Relaxed structures from a DFT study of Ge on Ca's site in CaF2 (Fm-3m)

They can include metastable forms and reference structures, such as a clean host or a free molecule. Learned potentials proposed many of the starting structures, and made any amorphous part.

A periodic cell (Ca19F40Ge, charge -3, atomic moments summing to 0.5 μB), relaxed in r2SCAN:
60
Lattice="-2.7192 5.4383 8.1575 8.1575 5.4383 2.7192 -8.1575 5.4383 -2.7192" pbc="T T T"
F -6.642 7.008 -1.107
Ca -5.454 5.337 -0.05
Ca -2.74 2.658 -0.019
Ca -0.092 5.434 0.008
Ca -2.754 8.179 -0.018
F -1.423 4.075 1.327
F -1.483 6.735 1.271
F 1.171 6.707 1.315
F -4.172 6.797 1.317
F -4.199 9.532 1.336
F -4.082 4.071 1.364
F 1.267 4.098 1.396
F 3.98 4.06 1.367
F 4.014 6.712 1.359
F -6.878 6.823 1.463
F -1.569 9.312 1.542
F 2.272 8.559 2.353
Ca -0.063 2.726 2.749
Ca -2.787 5.431 2.657
Ca 2.619 5.457 2.685
Ca -5.497 8.153 2.719
Ca -2.713 10.869 2.681
Ca 0.01 8.201 2.763
F -1.473 6.751 3.901
F -9.377 9.327 3.86
F -1.437 4.11 4.018
F -4.127 6.768 3.999
F -4.061 9.474 4.049
F -4.026 12.234 4.028
F 1.278 4.093 4.106
F 1.313 6.738 4.07
F 4.013 6.768 4.069
F -6.76 9.52 4.075
F -1.417 9.603 4.136
F -1.381 12.256 4.149
F 6.673 6.9 4.202
F 1.249 9.661 4.221
Ca 2.627 8.171 5.364
Ge -9.865 10.899 5.44
Ca -5.377 10.852 5.415
Ca -2.772 13.609 5.424
Ca -0.027 5.533 5.489
Ca -2.647 8.12 5.462
Ca -0.074 10.894 5.546
F -0.42 7.75 5.834
F -4.257 6.964 6.606
F -6.601 9.533 6.747
F 4.031 9.501 6.732
F 1.567 6.758 6.832
F -4.016 9.531 6.765
F -6.744 12.214 6.785
F -4.085 12.217 6.753
F -1.422 9.631 6.944
F 1.379 9.558 6.858
F -1.419 12.251 6.853
F 1.315 12.266 6.867
Ca -0.006 8.106 8.076
Ca 2.723 10.877 8.181
Ca -0.042 13.643 8.282
F 3.937 9.405 9.397
